Monoclinic TlMnZr2F11 from first principles

The starting structure is that of NaCoZr2F11 (C2/m), with Co replaced by Mn, and Na replaced by Tl.

VASP relaxed the atoms and the lattice in PBE+U, with PBE PAW potentials (F, Mn_pv, Zr_sv, Tl_d), a 520 eV cutoff, Gaussian smearing of 0.05 eV, U = 3.9 eV on Mn d and 4×4×3 k-points along the computed cell's own vectors. r2SCAN was run once at that geometry, with no U, from the same starting spins. The spins are collinear and spin–orbit coupling is left out, so no moment has an orbital part. An atom's moment is the part within a sphere round it, so the atoms' moments needn't add up to the cell's. In a test, such moments on V to Ni lay typically 0.2 to 0.4 μB from measured ordered moments.

Computing times, on virtual CPUs of a shared Intel Xeon server
Method | k-points | Work | Runs | Total CPU time
PBE+U (VASP) | 4×4×3 | 1 cell of 15 atoms, relaxed | 2 | 27 min
r2SCAN (VASP) | 4×4×3 | 1 cell of 15 atoms, fixed geometry | 1 | 52 min
A total includes any relaxation, mostly from another method's geometry, and further runs for band edges, spin states, other properties or references, whose cells and meshes can differ.

A machine-learned potential finds that the relaxed structure, once disturbed, distorts and gains about 8 meV per atom or more. The PBE+U formation energy is against the pure elements, each relaxed by the same method but with no U on Mn. It includes the fitted corrections of Wang et al. (2021) that the Materials Project uses: −0.462 eV for each F and −1.668 eV for each Mn. In a test on known compounds, such values lay typically 0.05 eV per atom from measured enthalpies, and over 0.18 in one case of ten. It doesn't show whether the crystal is stable against other compounds.

The crystal is monoclinic, C2/m (No. 12), with a = 9.707 Å, b = 7.338 Å, c = 7.870 Å, β = 115.1°. These and the sites are of the conventional cell, and the computed one has 15 atoms.

Element | Site | Position | Spin moment in PBE+U (μB) | Spin moment in r2SCAN (μB)
F | 8j | 0.0312, 0.2253, 0.3266 | 0.01 | 0.02
F | 4i | 0.3002, 0, 0.1264 | 0.00 | 0.00
F | 4g | 0, 0.3463, 0 | 0.00 | 0.00
F | 4i | 0.2443, 0, 0.6539 | 0.01 | 0.02
F | 2d | 0, 1/2, 1/2 | 0.00 | 0.00
Mn | 2c | 0, 0, 1/2 | 4.70 | 4.66
Zr | 4i | 0.5220, 0, 0.2467 | 0.01 | 0.01
Tl | 2a | 0, 0, 0 | 0.00 | 0.00

Net spin moment of the 15-atom cell: PBE+U gives 5.00 μB, r2SCAN gives 5.00 μB
Formation energy: PBE+U gives −3.612 eV/atom
Volume: PBE+U gives 16.93 Å³ per atom

In PBE+U the state given has parallel spins, and a gap at the computed k-points. Its spins started with sizes of 5 μB on Mn. The crystal was relaxed from a start with parallel spins. No other order was tried, so the true one is left open. The relaxation kept the symmetry of the atoms and their starting spins. Any distortions of under 0.02 Å were then averaged out.